Tetragonal HfSnC2 from first principles

HfSnC2 was modelled from HfSiC2 (P-4m2; itself made from SiC by substitution) by replacing Si by Sn.

How was it computed?
Structure relaxed by r2SCAN in the program VASP. Also run on that structure: the hybrid HSEsol (VASP). Relaxed separately: PBEsol (Quantum ESPRESSO).

Computing times, on virtual CPUs of a shared server
Method | k-points | One run
r2SCAN (VASP) | 11×11×8 | not given
r2SCAN (GPAW) | 11×11×8 | 1.9 min on 2 CPUs
PBEsol (Quantum ESPRESSO) | 11×11×8 | not given
MS2 (GPAW) | 11×11×8 | 2.1 min on 2 CPUs
HSEsol (VASP) | 6×6×4 | not given
One run is the wall time to compute the 4-atom cell from scratch, at fixed geometry with those k-points, plus any analysis of its bands, orbitals and charges, which differs between methods.

The formation energy's elemental references include diamond-cubic C. For the thermal conductivity, force constants were fitted to randomly displaced supercells, with k-meshes of their own, for the phonons' Boltzmann equation with three-phonon, four-phonon and isotope scattering. The crystal is perfect, ordered and at its 0 K volume, and conduction by electrons is left out. With PBEsol, half of 51 measured crystals came within a fifth and nine in ten within a factor of 1.7, not counting the softest and most anharmonic, for which no value is given.

Where are the atoms?
The crystal is tetragonal (P-4m2). Its primitive cell in extended XYZ format, in Å:
4
Lattice="3.5799 0 0 0 3.5799 0 0 0 5.0208" pbc="T T T"
C 1.79 0 3.799
C 0 1.79 1.222
Sn 0 0 2.51
Hf 1.79 1.79 0

What is known of its stability?
At 0 K, PBEsol finds no imaginary vibration at the zone centre. In r2SCAN it is unstable against its elements.

What does the calculation predict?
Property | Method and value
Band gap (eV) | r2SCAN gives 0.95, HSEsol gives 1.34, PBEsol gives 0.52
Formation energy (eV/atom) | r2SCAN gives 0.152, PBEsol gives 0.323
Volume per atom (Å³) | r2SCAN gives 16.09, PBEsol gives 15.91
Mean lattice thermal conductivity at 300 K (W/(m K)) | PBEsol gives 60.6

In r2SCAN the gap is indirect; the valence edge is mainly C p; the conduction edge is mainly Hf d and Sn s.